Tetragonal Fe2Rh5Ni from first principles

The starting structure is a calculated one from the Alexandria database (agm005945740).

r2SCAN: meta-GGA DFT (VASP), gave the structure
PBEsol: plane-wave DFT (VASP), relaxed for itself
MACE-MPA-0: machine-learned potential, relaxed for itself
BEEF-vdW: plane-wave DFT (VASP), relaxed for itself

Computing times, on virtual CPUs of a shared Intel Xeon server
Method | k-points | One run
r2SCAN (VASP) | 6×6×4 | not given
PBEsol (VASP) | 6×6×4 | not given
BEEF-vdW (VASP) | 6×6×4 | not given
MACE-MPA-0 | n/a | under 1 s on 1 CPU
PBEsol+DMFT (w2dynamics) | 10×10×10 | 15 min on 16 CPUs
One run is the wall time to compute the 16-atom cell from scratch, at fixed geometry with those k-points, plus any analysis of its bands, orbitals and charges, which differs between methods. DMFT's k-points and times are for primitive cells, which can have fewer atoms, and one run covers its bands and all the iterations of its loop.

r2SCAN tends to overstate a metal's moments. BEEF-vdW is a GGA with nonlocal correlation for dispersion forces, fitted with surface chemistry in mind. The density of states is a broadened average over interpolated bands, and can be 20% or more from the value at the Fermi level itself. Bulk Fe2Rh5Ni was computed with one antiparallel order, which can lower its symmetry. At its relaxed geometry under PBEsol, the parallel order ends about 30 meV per magnetic atom higher, and no other order was tried.

The crystal is tetragonal (I4/mmm). Its 16-atom cell in POSCAR format:
Fe2Rh5Ni
1.0
0 5.3579 0
-5.3579 0 0
0 0 7.3153
Fe Ni Rh
4 2 10
Direct
0.5 0 0
0 0.5 0
0 0.5 0.5
0.5 0 0.5
0 0 0
0.5 0.5 0.5
0 0 0.5
0.25 0.75 0.25
0.25 0.25 0.25
0.25 0.75 0.75
0.75 0.75 0.25
0.5 0.5 0
0.75 0.25 0.75
0.75 0.75 0.75
0.75 0.25 0.25
0.25 0.25 0.75

At 0 K, MACE-MPA-0 finds no imaginary vibration in a supercell of 64 atoms.

Property | Method and value
Formation energy (eV/atom) | PBEsol gives −0.017, MACE-MPA-0 gives −0.036, BEEF-vdW gives −0.037
Volume per atom (Å³) | PBEsol gives 12.70, MACE-MPA-0 gives 13.57, BEEF-vdW gives 13.50
Bulk modulus (GPa) | MACE-MPA-0 gives 221
Density of states within 0.4 eV of E_F (states/eV per atom) | PBEsol gives 1.23, BEEF-vdW gives 1.28

Dynamical mean-field theory (PBEsol+DMFT in w2dynamics; U = 6.6 eV and J = 0.82 eV on Fe d; U = 8.5 eV and J = 0.93 eV on Ni d; U = 4.5 eV and J = 0.67 eV on Rh d) describes the paramagnet at 600 K. Such results depend on U and J. The paramagnet is a bad metal, in which d electrons of Fe scatter too strongly to form quasiparticles, so it has no mass enhancement. It has unscreened d moments of up to 2.5 μB.